Computed properties of CaZnCd2O4 (P-42m)

CaZnCd2O4 was derived from CdO (Fm-3m) by relaxing it anew from the zinc blende structure, then replacing 25% of the Cd by Zn in an ordered pattern, then replacing 33.3% of the Cd by Ca in an ordered pattern.

GPAW relaxed the cell in PBE, with GPAW's PBE PAW data sets, plane waves to 800 eV, Gaussian smearing of 0.02 eV. That geometry also served for the hybrid HSEsol (VASP). A copy was also relaxed with the machine-learned potential MACE-MPA-0.

Computing times, on virtual CPUs of a shared server
Method | k-points | One run
PBE (GPAW) | 5×5×5 | 4.3 min on 2 CPUs
r2SCAN (VASP) | 5×5×5 | not given
HSEsol (VASP) | 3×3×3 | not given
MACE-MPA-0 | n/a | under 1 s on 1 CPU
One run is the wall time to compute the 8-atom cell from scratch, at fixed geometry with those k-points, plus any analysis of its bands, orbitals and charges, which differs between methods.

Property | Method and value
Band gap (eV) | PBE gives 0.87, HSEsol gives 2.12
Formation energy (eV/atom) | PBE gives −1.534, MACE-MPA-0 gives −1.688
Volume per atom (Å³) | PBE gives 15.79, MACE-MPA-0 gives 15.96
Bulk modulus (GPa) | MACE-MPA-0 gives 89
Harmonic-mean electron mass (m_e) | PBE gives 0.221

In PBE the gap is direct in this ordered cell; the valence edge is mainly O p. LDA in the program VASP disagrees on the volume per atom, giving 14.67 Å³.

At 0 K, MACE-MPA-0 finds no imaginary vibration in a supercell of 64 atoms. Its PBE energy of mixing from ZnCd3O4 and Ca3ZnO4 in the P-43m structure is −19 meV/atom.

The crystal is tetragonal (P-42m). Its primitive cell in extended XYZ format, in Å:
8
Lattice="0 3.5649 -3.5649 0 3.5396 3.5396 5.0057 0 0" pbc="T T T"
Zn 0 0 0
Ca 2.503 1.77 1.77
Cd 0 3.552 -0.013
Cd 2.503 1.782 -1.782
O 1.158 1.656 -0.018
O 3.848 3.558 1.883
O 1.158 5.448 -0.007
O 3.848 3.546 -1.909